Relaxed structures: Si3P4

In Si3P4, a fraction x of the Si atoms was replaced by Ge. Every composition used one cell of 14 atoms with 6 of these sites, and the atoms and the lattice relaxed.

SiGe5P8 (Pm), unstable to distortion according to a learned potential, relaxed in PBE (GPAW):
{"group": "Pm", "cell": {"a": 9.973, "b": 3.847, "c": 9.997, "beta": 119.55}, "sites": [["Ge", "1a", 0.3958, 0, 0.2211], ["Ge", "1a", 0.7863, 0, 0.1787], ["Ge", "1a", 0.8206, 0, 0.6026], ["Ge", "1b", 0.216, 0.5, 0.8209], ["Ge", "1b", 0.6023, 0.5, 0.7816], ["P", "1a", 0.0457, 0, 0.387], ["P", "1a", 0.3549, 0, 0.9643], ["P", "1a", 0.6045, 0, 0.6418], ["P", "1a", 0.6672, 0, 0.3328], ["P", "1b", 0.3306, 0.5, 0.6636], ["P", "1b", 0.385, 0.5, 0.3573], ["P", "1b", 0.6449, 0.5, 0.0381], ["P", "1b", 0.9628, 0.5, 0.605], ["Si", "1b", 0.1834, 0.5, 0.4054]]}
